Relaxed structures: VIr2Zn

Films of VIr2Zn with (110) faces were cut to different thicknesses. Each has the bulk's composition, and bare surfaces. The in-plane lattice was held at the bulk's, and all atoms relaxed.

VIr2Zn (P4/mmm), relaxed in PBEsol:
{"group": "P4/mmm", "cell": {"a": 2.794, "c": 6.914}, "sites": [["Ir", "2h", 0.5, 0.5, 0.2414], ["V", "1a", 0, 0, 0], ["Zn", "1b", 0, 0, 0.5]]}

The (110) surface of VIr2Zn (P4/mmm), 3.9 Å film, relaxed in r2SCAN:
8
Lattice="6.8548 0 0 0 3.9946 0 0 0 14.9729" pbc="T T F"
V 0 1.997 6.448
Ir 1.463 0 6.521
Ir 5.392 0 6.521
Zn 3.427 1.997 6.542
Zn 3.427 0 8.431
V 0 0 8.525
Ir 1.463 1.997 8.452
Ir 5.392 1.997 8.452

The (110) surface of VIr2Zn (P4/mmm), 3.9 Å film, relaxed in PBEsol:
8
Lattice="6.9151 0 0 0 3.9522 0 0 0 14.9729" pbc="T T F"
Ir 1.491 0 6.536
Ir 5.424 0 6.536
V 0 1.976 6.469
Zn 3.458 1.976 6.549
Zn 3.458 0 8.424
Ir 1.491 1.976 8.437
Ir 5.424 1.976 8.437
V 0 0 8.504

The (110) surface of VIr2Zn (P4/mmm), 3.9 Å film, relaxed in r2SCAN+SOC:
8
Lattice="6.8949 0 0 0 3.9834 0 0 0 14.9729" pbc="T T F"
V 0 1.992 6.447
Ir 1.472 0 6.527
Ir 5.423 0 6.527
Zn 3.447 1.992 6.549
Zn 3.447 0 8.424
Ir 1.472 1.992 8.446
Ir 5.423 1.992 8.446
V 0 0 8.526

The (110) surface of VIr2Zn (P4/mmm), 5.9 Å film, relaxed in r2SCAN:
12
Lattice="6.8548 0 0 0 3.9946 0 0 0 16.9458" pbc="T T F"
Zn 3.427 1.997 6.222
Ir 1.605 0 6.537
Ir 5.25 0 6.537
V 0 1.997 6.738
V 0 0 8.473
Zn 3.427 0 8.473
Ir 1.757 1.997 8.473
Ir 5.098 1.997 8.473
V 0 1.997 10.208
Ir 1.605 0 10.409
Ir 5.25 0 10.409
Zn 3.427 1.997 10.724

The (110) surface of VIr2Zn (P4/mmm), 5.9 Å film, relaxed in PBEsol:
12
Lattice="6.9151 0 0 0 3.9522 0 0 0 16.9458" pbc="T T F"
Zn 3.458 1.976 6.247
Ir 1.639 0 6.564
Ir 5.276 0 6.564
V 0 1.976 6.735
V 0 0 8.473
Zn 3.458 0 8.473
Ir 1.741 1.976 8.473
Ir 5.174 1.976 8.473
V 0 1.976 10.211
Ir 1.639 0 10.382
Ir 5.276 0 10.382
Zn 3.458 1.976 10.699

The (110) surface of VIr2Zn (P4/mmm), 5.9 Å film, relaxed in r2SCAN+SOC:
12
Lattice="6.8949 0 0 0 3.9834 0 0 0 16.9458" pbc="T T F"
Zn 3.447 1.992 6.239
Ir 1.627 0 6.543
Ir 5.268 0 6.543
V 0 1.992 6.732
V 0 0 8.473
Zn 3.447 0 8.473
Ir 1.755 1.992 8.473
Ir 5.14 1.992 8.473
V 0 1.992 10.214
Ir 1.627 0 10.403
Ir 5.268 0 10.403
Zn 3.447 1.992 10.707

The (110) surface of VIr2Zn (P4/mmm), 7.9 Å film, relaxed in r2SCAN:
16
Lattice="6.8548 0 0 0 3.9946 0 0 0 18.9187" pbc="T T F"
Zn 3.427 1.997 6.242
Ir 1.532 0 6.512
Ir 5.323 0 6.512
V 0 1.997 6.793
Zn 3.427 0 8.29
Ir 1.769 1.997 8.484
Ir 5.086 1.997 8.484
V 0 0 8.585
V 0 1.997 10.333
Ir 1.769 0 10.434
Ir 5.086 0 10.434
Zn 3.427 1.997 10.629
V 0 0 12.126
Ir 1.532 1.997 12.407
Ir 5.323 1.997 12.407
Zn 3.427 0 12.677

The (110) surface of VIr2Zn (P4/mmm), 7.9 Å film, relaxed in PBEsol:
16
Lattice="6.9151 0 0 0 3.9522 0 0 0 18.9187" pbc="T T F"
Zn 3.458 1.976 6.273
Ir 1.557 0 6.539
Ir 5.358 0 6.539
V 0 1.976 6.8
Zn 3.458 0 8.312
Ir 1.764 1.976 8.492
Ir 5.151 1.976 8.492
V 0 0 8.582
V 0 1.976 10.337
Ir 1.764 0 10.427
Ir 5.151 0 10.427
Zn 3.458 1.976 10.606
V 0 0 12.119
Ir 1.557 1.976 12.379
Ir 5.358 1.976 12.379
Zn 3.458 0 12.646

The (110) surface of VIr2Zn (P4/mmm), 7.9 Å film, relaxed in r2SCAN+SOC:
16
Lattice="6.8949 0 0 0 3.9834 0 0 0 18.9187" pbc="T T F"
Zn 3.447 1.992 6.256
Ir 1.532 0 6.513
Ir 5.363 0 6.513
V 0 1.992 6.796
Zn 3.447 0 8.285
Ir 1.778 1.992 8.486
Ir 5.117 1.992 8.486
V 0 0 8.59
V 0 1.992 10.329
Ir 1.778 0 10.433
Ir 5.117 0 10.433
Zn 3.447 1.992 10.633
V 0 0 12.123
Ir 1.532 1.992 12.406
Ir 5.363 1.992 12.406
Zn 3.447 0 12.663

The (110) surface of VIr2Zn (P4/mmm), 9.9 Å film, relaxed in r2SCAN:
20
Lattice="6.8548 0 0 0 3.9946 0 0 0 20.8916" pbc="T T F"
Zn 3.427 1.997 6.259
Ir 1.508 0 6.506
Ir 5.347 0 6.506
V 0 1.997 6.759
Zn 3.427 0 8.284
Ir 1.73 1.997 8.466
Ir 5.125 1.997 8.466
V 0 0 8.655
Ir 1.771 0 10.446
Ir 5.084 0 10.446
V 0 1.997 10.446
Zn 3.427 1.997 10.446
V 0 0 12.237
Ir 1.73 1.997 12.426
Ir 5.125 1.997 12.426
Zn 3.427 0 12.607
V 0 1.997 14.133
Ir 1.508 0 14.386
Ir 5.347 0 14.386
Zn 3.427 1.997 14.632

The (110) surface of VIr2Zn (P4/mmm), 9.9 Å film, relaxed in PBEsol:
20
Lattice="6.9151 0 0 0 3.9522 0 0 0 20.8916" pbc="T T F"
Zn 3.458 1.976 6.299
Ir 1.526 0 6.54
Ir 5.389 0 6.54
V 0 1.976 6.783
Zn 3.458 0 8.307
Ir 1.731 1.976 8.484
Ir 5.184 1.976 8.484
V 0 0 8.654
Ir 1.769 0 10.446
Ir 5.146 0 10.446
V 0 1.976 10.446
Zn 3.458 1.976 10.446
V 0 0 12.237
Ir 1.731 1.976 12.408
Ir 5.184 1.976 12.408
Zn 3.458 0 12.584
V 0 1.976 14.109
Ir 1.526 0 14.352
Ir 5.389 0 14.352
Zn 3.458 1.976 14.592

The (110) surface of VIr2Zn (P4/mmm), 9.9 Å film, relaxed in r2SCAN+SOC:
20
Lattice="6.8949 0 0 0 3.9834 0 0 0 20.8916" pbc="T T F"
Zn 3.447 1.992 6.277
Ir 1.514 0 6.512
Ir 5.381 0 6.512
V 0 1.992 6.755
Zn 3.447 0 8.286
Ir 1.733 1.992 8.469
Ir 5.162 1.992 8.469
V 0 0 8.66
Ir 1.78 0 10.446
Ir 5.115 0 10.446
V 0 1.992 10.446
Zn 3.447 1.992 10.446
V 0 0 12.232
Ir 1.733 1.992 12.423
Ir 5.162 1.992 12.423
Zn 3.447 0 12.605
V 0 1.992 14.136
Ir 1.514 0 14.38
Ir 5.381 0 14.38
Zn 3.447 1.992 14.614
